Crystal record: LiYbAg2Sb2 (P-3m1)

LiYbAg2Sb2 was derived from LiYbCu2P2 (P-3m1) by replacing Cu by Ag, then replacing P by Sb.

Structure relaxed by r2SCAN in our DFT code. Relaxed separately: the hybrid HSE06 (our DFT code), PBEsol (our DFT code) and the machine-learned potential PET-OMat-S.

Computing times, on virtual CPUs of a shared Intel Xeon server
Method | k-points | One run
r2SCAN (our DFT code) | 11×11×6 | 2 min on 2 CPUs
r2SCAN (VASP) | 11×11×6 | not given
PBEsol (our DFT code) | 11×11×6 | 98 s on 1 CPU
MS0 (VASP) | 11×11×6 | not given
LAK (VASP) | 11×11×6 | not given
HSE06 (our DFT code) | 10×10×6 | 3.3 min on 16 CPUs
PET-OMat-S | n/a | under 1 s on 1 CPU
One run is the wall time to compute the 6-atom cell from scratch, at fixed geometry with those k-points, plus any analysis of its bands, orbitals and charges, which differs between methods.

HSE06 tends to make a metal's bands too wide and its moments too large, so a GGA is often nearer to measurement. The density of states is a broadened average over interpolated bands, and can be 20% or more from the value at the Fermi level itself. A review of the runs doubts the density of states from r2SCAN (our DFT code) and PBEsol (our DFT code), as the average over energy may be far from the value at the Fermi level itself, and can even change the other way.

The crystal is trigonal (P-3m1). Its primitive cell in POSCAR format:
LiYbAg2Sb2
1.0
4.5936 0 0
-2.2968 3.9782 0
0 0 7.2889
Li Sb Ag Yb
1 2 2 1
Direct
0 0 0
0.3333 0.6667 0.7361
0.6667 0.3333 0.2639
0.3333 0.6667 0.1412
0.6667 0.3333 0.8588
0 0 0.5

Method | Formation energy (eV/atom) | Volume per atom (Å³) | Bulk modulus (GPa) | Density of states within 0.4 eV of E_F (states/eV per atom)
r2SCAN | −0.574 | 22.20 | n/a | 2.00
HSE06 | −0.548 | 22.73 | n/a | 0.35
PBEsol | −0.519 | 21.27 | n/a | 1.98
PET-OMat-S | −0.493 | 22.01 | 62 | n/a

It has no band gap in r2SCAN. It has none in HSE06 either. In VASP, r2SCAN gives a density of states within 0.4 eV of E_F of 0.10 states/eV per atom.

At 0 K, PET-OMat-S finds a vibration that is very soft or unstable.